Orthorhombic Rb2PbO3 from first principles

Rb2PbO3 was derived from Cs2PbS3 (Cmcm; itself made from Cs2PbO3 by substitution) by replacing S by O, then replacing Cs by Rb.

How was it computed?
We optimised the atoms and lattice with plane-wave PBEsol in our DFT code, keeping the symmetry. We then ran the hybrid HSE06 (VASP) on the result. For comparison we relaxed it with the machine-learned potential MACE-MPA-0.

Computing times, on virtual CPUs of a shared Intel Xeon (Granite Rapids) server
Method | k-points | One run
PBEsol (our DFT code) | 4×4×4 | 78 s on 1 CPU
r2SCAN (our DFT code) | 4×4×4 | 58 s on 1 CPU
HSE06 (VASP) | 2×2×3 | not given
MACE-MPA-0 | n/a | under 1 s on 1 CPU
One run is the wall time to compute the 12-atom cell from scratch, at fixed geometry with those k-points, plus any analysis of its bands, orbitals and charges, which differs between methods.

A machine-learned potential finds that this structure, once disturbed, distorts and gains at least 7 meV per atom. Spin-orbit coupling is left out of the properties listed below, though the crystal holds Pb.

What does the calculation predict?
Method | Band gap (eV) | Formation energy (eV/atom) | Volume per atom (Å³) | Harmonic-mean electron mass (m_e)
PBEsol | 1.34 | −1.243 | 20.19 | 0.422
HSE06 | 2.79 | n/a | n/a | n/a
MACE-MPA-0 | n/a | −1.343 | 21.31 | n/a

In PBEsol the gap is direct; the valence edge is mainly O p.

What has been measured?
A sample of this composition has been made, with a cell that fits Cmc21 (quoted by Zosiamliana et al., 2025).

What is known of its stability?
At 0 K, PBEsol finds it unstable, with imaginary vibration at the zone centre (down to 73i cm⁻¹).

Where are the atoms?
The crystal is orthorhombic (Cmcm). Its primitive cell in extended XYZ format, in Å:
12
Lattice="5.3878 -3.7318 0 5.3878 3.7318 0 0 0 6.0239" pbc="T T T"
O 5.388 -1.007 1.506
O 5.388 1.007 4.518
O 1.429 0 3.012
O 9.346 0 0
O 1.429 0 0
O 9.346 0 3.012
Rb 3.633 -1.082 4.518
Rb 7.143 -1.082 4.518
Rb 7.143 1.082 1.506
Rb 3.633 1.082 1.506
Pb 5.388 -3.036 1.506
Pb 5.388 3.036 4.518